Relaxed structures: Pb4SSe2Te

In Pb4SSe2Te, every Pb atom was replaced by Ge or Sn. Each began in the structure of Pb4SSe2Te, and the atoms and the lattice relaxed within its symmetry.

Pb4SSe2Te (Cmmm), relaxed in LDA (SIESTA):
{"group": "Cmmm", "cell": {"a": 8.632, "b": 12.216, "c": 4.324}, "sites": [["Pb", "4g", 0.2328, 0, 0], ["Pb", "4j", 0, 0.2416, 0.5], ["S", "2d", 0, 0, 0.5], ["Se", "4e", 0.25, 0.25, 0], ["Te", "2c", 0, 0.5, 0.5]]}

Ge4SSe2Te (Cmmm), unstable to distortion according to a learned potential, relaxed in LDA (SIESTA):
{"group": "Cmmm", "cell": {"a": 7.914, "b": 11.197, "c": 3.962}, "sites": [["Ge", "4g", 0.2319, 0, 0], ["Ge", "4j", 0, 0.241, 0.5], ["S", "2d", 0, 0, 0.5], ["Se", "4e", 0.25, 0.25, 0], ["Te", "2c", 0, 0.5, 0.5]]}

Sn4SSe2Te (Cmmm), relaxed in LDA (SIESTA):
{"group": "Cmmm", "cell": {"a": 8.425, "b": 11.932, "c": 4.229}, "sites": [["S", "2d", 0, 0, 0.5], ["Se", "4e", 0.25, 0.25, 0], ["Sn", "4g", 0.2318, 0, 0], ["Sn", "4j", 0, 0.2412, 0.5], ["Te", "2c", 0, 0.5, 0.5]]}

Sn4SSe2Te (Cmmm), held on the lattice of Pb4SSe2Te, relaxed in r2SCAN (our DFT code):
{"group": "Cmmm", "cell": {"a": 8.785, "b": 12.429, "c": 4.396}, "sites": [["S", "2d", 0, 0, 0.5], ["Se", "4e", 0.25, 0.25, 0], ["Sn", "4g", 0.2332, 0, 0], ["Sn", "4j", 0, 0.2417, 0.5], ["Te", "2c", 0, 0.5, 0.5]]}

Sn4SSe2Te (Cmmm), held on the lattice of Pb4SSe2Te, relaxed in LDA (SIESTA):
{"group": "Cmmm", "cell": {"a": 8.632, "b": 12.216, "c": 4.324}, "sites": [["S", "2d", 0, 0, 0.5], ["Se", "4e", 0.25, 0.25, 0], ["Sn", "4g", 0.2323, 0, 0], ["Sn", "4j", 0, 0.2415, 0.5], ["Te", "2c", 0, 0.5, 0.5]]}
